Relaxed structures: Ga3B2NP4

Films of Ga3B2NP4 with (11-20) faces were cut to different thicknesses. Each has the bulk's composition, and bare surfaces. Indices refer to the conventional cell of the ordered crystal (R3m). The in-plane lattice was held at the bulk's, and all atoms relaxed.

The (11-20) surface of Ga3B2NP4 (R3m), 3.4 Å film, relaxed in r2SCAN:
20
Lattice="14.5058 -0.0081 0 -0.8216 5.9351 0 0 0 14.7214" pbc="T T F"
P 3.721 1.523 6.058
P 12.277 2.47 6.064
P -0.066 4.758 6.599
P 5.909 3.808 6.656
N 9.633 0.109 6.971
B 5.341 1.983 6.979
B 13.899 2.919 6.995
Ga 11.411 0.633 7.149
Ga 2.061 5.564 7.09
Ga 8.066 4.383 7.208
Ga 8.477 1.415 7.514
Ga 2.472 2.597 7.631
Ga 11 3.601 7.573
B 4.931 4.95 7.742
B 13.488 5.887 7.726
N 9.223 3.076 7.751
P 6.32 0.841 8.066
P 0.345 1.79 8.122
P 3.31 4.49 8.663
P 11.866 5.437 8.658

The (11-20) surface of Ga3B2NP4 (R3m), 3.4 Å film, relaxed in PBEsol:
20
Lattice="14.4945 0 0 -0.8177 5.9066 0 0 0 14.7214" pbc="T T F"
P 3.726 1.519 6.041
P 12.276 2.479 6.055
P 5.898 3.788 6.644
P -0.059 4.718 6.596
N 9.623 0.121 6.94
B 5.334 1.971 6.98
B 13.89 2.902 7.003
Ga 11.404 0.642 7.138
Ga 2.064 5.546 7.101
Ga 8.055 4.37 7.205
Ga 8.464 1.416 7.516
Ga 2.472 2.593 7.621
Ga 10.996 3.595 7.583
B 4.925 4.924 7.741
B 13.481 5.856 7.719
N 9.214 3.075 7.781
P 6.307 0.834 8.077
P 0.35 1.765 8.126
P 3.317 4.472 8.68
P 11.867 5.433 8.666

The (11-20) surface of Ga3B2NP4 (R3m), 5.2 Å film, relaxed in r2SCAN:
30
Lattice="14.5058 -0.0081 0 -0.8216 5.9351 0 0 0 16.4427" pbc="T T F"
P 3.697 1.613 6.079
P 12.112 2.759 6.081
P 5.916 3.783 6.465
P -0.208 4.933 6.464
Ga 11.287 0.669 6.604
Ga 2.058 5.463 6.631
N 9.499 0.157 6.681
B 5.423 1.923 6.885
B 13.847 3.052 6.87
Ga 8.166 4.296 6.856
P 6.357 0.795 8.221
Ga 8.739 1.158 8.221
P 0.279 1.919 8.221
Ga 2.692 2.227 8.221
N 9.137 3.138 8.221
Ga 11.091 3.387 8.221
P 3.343 4.415 8.221
B 5.284 4.674 8.221
P 11.745 5.57 8.221
B 13.673 5.803 8.221
B 5.423 1.923 9.558
B 13.847 3.052 9.572
Ga 8.166 4.296 9.587
N 9.499 0.157 9.762
Ga 11.287 0.669 9.839
Ga 2.058 5.463 9.811
P 5.916 3.783 9.977
P -0.208 4.933 9.979
P 3.697 1.613 10.364
P 12.112 2.759 10.362

The (11-20) surface of Ga3B2NP4 (R3m), 5.2 Å film, relaxed in PBEsol:
30
Lattice="14.4945 0 0 -0.8177 5.9066 0 0 0 16.4427" pbc="T T F"
P 3.715 1.625 6.074
P 12.121 2.788 6.095
P 5.893 3.76 6.477
P -0.184 4.872 6.531
Ga 11.263 0.704 6.616
Ga 2.085 5.453 6.649
N 9.473 0.188 6.666
B 5.417 1.91 6.926
B 13.836 3.023 6.939
Ga 8.14 4.299 6.857
P 6.351 0.774 8.221
Ga 8.717 1.171 8.221
P 0.285 1.876 8.221
Ga 2.72 2.16 8.221
N 9.109 3.147 8.221
Ga 11.071 3.363 8.221
P 3.366 4.365 8.221
B 5.301 4.645 8.221
P 11.732 5.553 8.221
B 13.651 5.777 8.221
B 5.417 1.91 9.517
B 13.836 3.023 9.503
Ga 8.14 4.299 9.585
N 9.473 0.188 9.776
Ga 11.263 0.704 9.827
Ga 2.085 5.453 9.793
P -0.184 4.872 9.912
P 5.893 3.76 9.966
P 12.121 2.788 10.348
P 3.715 1.625 10.369

The (11-20) surface of Ga3B2NP4 (R3m), 6.9 Å film, relaxed in r2SCAN:
40
Lattice="14.5058 -0.0081 0 -0.8216 5.9351 0 0 0 18.1641" pbc="T T F"
P 3.764 1.596 5.963
P 12.124 2.751 5.97
Ga 11.313 0.709 6.65
P 5.881 3.815 6.591
P -0.219 4.943 6.569
Ga 2.045 5.53 6.678
N 9.54 0.144 6.809
B 5.416 1.928 6.913
B 13.805 3.04 6.882
Ga 8.105 4.317 7.037
Ga 2.623 2.279 7.951
Ga 11.035 3.408 8.022
P 6.352 0.841 8.231
Ga 8.732 1.196 8.175
P 0.268 1.96 8.184
N 9.101 3.162 8.217
P 11.714 5.572 8.244
P 3.252 4.447 8.264
B 5.187 4.745 8.267
B 13.645 5.85 8.261
N 9.512 0.194 9.948
P 3.663 1.479 9.9
B 5.598 1.777 9.897
P 12.125 2.604 9.92
B 14.056 2.883 9.903
P 5.941 3.808 9.934
Ga 8.321 4.164 9.989
P -0.143 4.928 9.98
Ga 11.446 0.441 10.142
Ga 2.212 5.246 10.213
Ga 8.516 1.349 11.127
B 14.215 0.073 11.282
B 5.005 4.895 11.251
N 9.13 3.112 11.355
Ga 2.456 2.563 11.486
Ga 10.902 3.676 11.514
P 6.292 0.848 11.573
P 0.192 1.975 11.595
P 3.354 4.564 12.201
P 11.713 5.719 12.194

The (11-20) surface of Ga3B2NP4 (R3m), 6.9 Å film, relaxed in PBEsol:
40
Lattice="14.4945 0 0 -0.8177 5.9066 0 0 0 18.1641" pbc="T T F"
P 3.779 1.603 5.952
P 12.132 2.771 5.964
P 5.857 3.794 6.604
P -0.225 4.913 6.589
Ga 11.307 0.729 6.657
Ga 2.042 5.519 6.697
N 9.53 0.157 6.8
B 5.411 1.911 6.931
B 13.797 3.025 6.901
Ga 8.086 4.305 7.046
Ga 2.621 2.26 7.943
Ga 11.028 3.397 8.019
P 6.345 0.827 8.24
Ga 8.727 1.19 8.187
P 0.267 1.939 8.193
N 9.095 3.151 8.22
P 3.259 4.425 8.276
B 5.188 4.72 8.28
P 11.718 5.558 8.252
B 13.644 5.825 8.277
N 9.503 0.198 9.944
P 3.668 1.472 9.888
B 5.597 1.767 9.885
P 12.127 2.605 9.912
B 14.053 2.872 9.887
P 5.936 3.78 9.924
Ga 8.318 4.143 9.977
P -0.142 4.892 9.971
Ga 11.437 0.444 10.145
Ga 2.212 5.213 10.221
Ga 8.495 1.352 11.118
B 5.002 4.864 11.233
B 14.206 0.072 11.263
N 9.121 3.11 11.364
Ga 2.451 2.565 11.467
Ga 10.898 3.682 11.507
P 6.266 0.841 11.56
P 0.184 1.959 11.576
P 3.37 4.556 12.212
P 11.723 5.724 12.2
